Relaxed structures: InB4P3As2

In InB4P3As2, every As atom was replaced by N or Sb. Each began in the structure of InB4P3As2, and the atoms and the lattice relaxed within its symmetry.

InB4P3As2 (R3m), unstable to distortion according to a learned potential, relaxed in r2SCAN+rVV10 (VASP):
{"group": "R3m", "cell": {"a": 3.236, "c": 49.065}, "sites": [["As", "3a", 0, 0, 0.26], ["As", "3a", 0, 0, 0.8692], ["B", "3a", 0, 0, 0.2183], ["B", "3a", 0, 0, 0.3818], ["B", "3a", 0, 0, 0.6089], ["B", "3a", 0, 0, 0.995], ["In", "3a", 0, 0, 0.812], ["P", "3a", 0, 0, 0.035], ["P", "3a", 0, 0, 0.4213], ["P", "3a", 0, 0, 0.6484]]}

InB4P3As2 (R3m), unstable to distortion according to a learned potential, relaxed in rev-vdW-DF2 (VASP):
{"group": "R3m", "cell": {"a": 3.252, "c": 49.357}, "sites": [["As", "3a", 0, 0, 0.2603], ["As", "3a", 0, 0, 0.8693], ["B", "3a", 0, 0, 0.2186], ["B", "3a", 0, 0, 0.3816], ["B", "3a", 0, 0, 0.6092], ["B", "3a", 0, 0, 0.995], ["In", "3a", 0, 0, 0.8114], ["P", "3a", 0, 0, 0.0349], ["P", "3a", 0, 0, 0.4211], ["P", "3a", 0, 0, 0.6486]]}

InB4P3As2 (R3m), unstable to distortion according to a learned potential, relaxed in vdW-DF2 (VASP):
{"group": "R3m", "cell": {"a": 3.326, "c": 52.762}, "sites": [["As", "3a", 0, 0, 0.1262], ["As", "3a", 0, 0, 0.7378], ["B", "3a", 0, 0, 0.0066], ["B", "3a", 0, 0, 0.3897], ["B", "3a", 0, 0, 0.6225], ["B", "3a", 0, 0, 0.7775], ["In", "3a", 0, 0, 0.1831], ["P", "3a", 0, 0, 0.3524], ["P", "3a", 0, 0, 0.5855], ["P", "3a", 0, 0, 0.9688]]}

InB4P3N2 (R3m), unstable to distortion according to a learned potential, relaxed in rev-vdW-DF2 (VASP):
{"group": "R3m", "cell": {"a": 2.907, "c": 46.21}, "sites": [["B", "3a", 0, 0, 0.0093], ["B", "3a", 0, 0, 0.4018], ["B", "3a", 0, 0, 0.6172], ["B", "3a", 0, 0, 0.7796], ["In", "3a", 0, 0, 0.1718], ["N", "3a", 0, 0, 0.1227], ["N", "3a", 0, 0, 0.7455], ["P", "3a", 0, 0, 0.3591], ["P", "3a", 0, 0, 0.5755], ["P", "3a", 0, 0, 0.9674]]}

InB4P3Sb2 (R3m), relaxed in rev-vdW-DF2 (VASP):
{"group": "R3m", "cell": {"a": 3.594, "c": 45.17}, "sites": [["B", "3a", 0, 0, 0.0001], ["B", "3a", 0, 0, 0.2085], ["B", "3a", 0, 0, 0.3903], ["B", "3a", 0, 0, 0.6101], ["In", "3a", 0, 0, 0.7949], ["P", "3a", 0, 0, 0.0435], ["P", "3a", 0, 0, 0.4335], ["P", "3a", 0, 0, 0.6532], ["Sb", "3a", 0, 0, 0.2588], ["Sb", "3a", 0, 0, 0.8572]]}

InB4P3Sb2 (R3m), relaxed in vdW-DF2 (VASP):
{"group": "R3m", "cell": {"a": 3.695, "c": 45.974}, "sites": [["B", "3a", 0, 0, 0.0005], ["B", "3a", 0, 0, 0.2084], ["B", "3a", 0, 0, 0.3906], ["B", "3a", 0, 0, 0.6103], ["In", "3a", 0, 0, 0.794], ["P", "3a", 0, 0, 0.0433], ["P", "3a", 0, 0, 0.4334], ["P", "3a", 0, 0, 0.6531], ["Sb", "3a", 0, 0, 0.2591], ["Sb", "3a", 0, 0, 0.8574]]}

InB4P3Sb2 (R3m), held on the lattice of InB4P3As2, relaxed in r2SCAN+rVV10 (VASP):
{"group": "R3m", "cell": {"a": 3.236, "c": 49.069}, "sites": [["B", "3a", 0, 0, 0.2173], ["B", "3a", 0, 0, 0.3838], ["B", "3a", 0, 0, 0.6145], ["B", "3a", 0, 0, 0.9986], ["In", "3a", 0, 0, 0.7999], ["P", "3a", 0, 0, 0.0378], ["P", "3a", 0, 0, 0.4227], ["P", "3a", 0, 0, 0.6526], ["Sb", "3a", 0, 0, 0.261], ["Sb", "3a", 0, 0, 0.8616]]}

InB4P3Sb2 (R3m), held on the lattice of InB4P3As2, relaxed in rev-vdW-DF2 (VASP):
{"group": "R3m", "cell": {"a": 3.252, "c": 49.355}, "sites": [["B", "3a", 0, 0, 0.0014], ["B", "3a", 0, 0, 0.3852], ["B", "3a", 0, 0, 0.6165], ["B", "3a", 0, 0, 0.7823], ["In", "3a", 0, 0, 0.2003], ["P", "3a", 0, 0, 0.3472], ["P", "3a", 0, 0, 0.5777], ["P", "3a", 0, 0, 0.9623], ["Sb", "3a", 0, 0, 0.1383], ["Sb", "3a", 0, 0, 0.7388]]}
